Computed properties of Zr3O2 (R-3c)

The starting structure is a calculated one from the Alexandria database (agm002170653).

How was it computed?
Our DFT code relaxed the cell in r2SCAN, with our DFT code's soft PAW datasets, plane waves to 500 eV, Gaussian smearing of 0.1 eV. A copy was also relaxed with PBEsol (our DFT code) and the machine-learned potential SevenNet-l3i5.

Computing times, on virtual CPUs of a shared AMD EPYC server
Method | k-points | One run
r2SCAN (our DFT code) | 7×7×7 | 45 s on 1 CPU
r2SCAN (VASP) | 7×7×7 | not given
PBEsol (our DFT code) | 7×7×7 | 30 s on 1 CPU
r2SCAN-L (VASP) | 7×7×7 | not given
r2SCAN+D3(BJ) (our DFT code) | 7×7×7 | 27 s on 1 CPU
MS-PBEl (VASP) | 7×7×7 | not given
HSE06 (our DFT code) | 7×7×7 | 47 s on 8 CPUs
SevenNet-l3i5 | n/a | under 1 s on 1 CPU
One run is the wall time to compute the 10-atom cell from scratch, at fixed geometry with those k-points, plus any analysis of its bands, orbitals and charges, which differs between methods.

The density of states is a broadened average over interpolated bands, and can be 20% or more from the value at the Fermi level itself.

Where are the atoms?
The crystal is trigonal (R-3c). Its primitive cell in extended XYZ format, in Å:
10
Lattice="2.8018 1.6176 5.2866 -2.8018 1.6176 5.2866 0 -3.2352 5.2866" pbc="T T T"
O 0 0 10.509
O 0 0 5.35
O 0 0 13.28
O 0 0 2.579
Zr -0.945 -1.618 6.608
Zr 0.945 1.618 9.252
Zr 1.874 -0.01 6.608
Zr -1.874 0.01 9.252
Zr -0.928 1.628 6.608
Zr 0.928 -1.628 9.252

What does the calculation predict?
Property | r2SCAN | PBEsol | SevenNet-l3i5
Formation energy (eV/atom) | −2.299 | −2.230 | −2.092
Volume per atom (Å³) | 14.38 | 14.00 | 14.56
Bulk modulus (GPa) | n/a | 194 | 228
Density of states at E_F (states/eV per atom) | 0.19 | 0.24 | n/a
Shear modulus (GPa) | n/a | 110 | 64
Debye temperature from elasticity (K) | n/a | 534 | 417
Highest phonon at Γ (cm⁻¹) | n/a | 478 | 500

It has no band gap in r2SCAN, and the states at the Fermi level are mainly Zr d. It has none in HSE06 either.

What is known of its stability?
At 0 K, PBEsol finds no imaginary vibration at the zone centre.